Relaxed structures: ZrTa3Si4

In ZrTa3Si4, every Zr atom was replaced by Nb or Hf. Each began in the structure of ZrTa3Si4, and the atoms and the lattice relaxed within its symmetry.

NbTa3Si4 (Pmm2), relaxed in PBEsol (VASP):
{"group": "Pmm2", "cell": {"a": 3.216, "b": 7.974, "c": 4.876}, "sites": [["Nb", "1c", 0.5, 0, 0.4818], ["Si", "2g", 0, 0.2496, 0.62], ["Si", "2h", 0.5, 0.2499, 0.1201], ["Ta", "1a", 0, 0, 0.9819], ["Ta", "1b", 0, 0.5, 0.981], ["Ta", "1d", 0.5, 0.5, 0.4811]]}

HfTa3Si4 (Pmm2), unstable to distortion according to a learned potential, relaxed in PBEsol (VASP):
{"group": "Pmm2", "cell": {"a": 3.218, "b": 8.13, "c": 4.901}, "sites": [["Hf", "1c", 0.5, 0, 0.484], ["Si", "2g", 0, 0.2559, 0.6254], ["Si", "2h", 0.5, 0.2502, 0.1131], ["Ta", "1a", 0, 0, 0.9816], ["Ta", "1b", 0, 0.5, 0.984], ["Ta", "1d", 0.5, 0.5, 0.4794]]}

NbTa3Si4 (Pmm2), held on the lattice of ZrTa3Si4, relaxed in PBEsol (VASP):
{"group": "Pmm2", "cell": {"a": 3.39, "b": 7.899, "c": 4.822}, "sites": [["Nb", "1c", 0.5, 0, 0.4905], ["Si", "2g", 0, 0.2497, 0.6119], ["Si", "2h", 0.5, 0.2498, 0.1105], ["Ta", "1a", 0, 0, 0.9913], ["Ta", "1b", 0, 0.5, 0.9899], ["Ta", "1d", 0.5, 0.5, 0.4896]]}
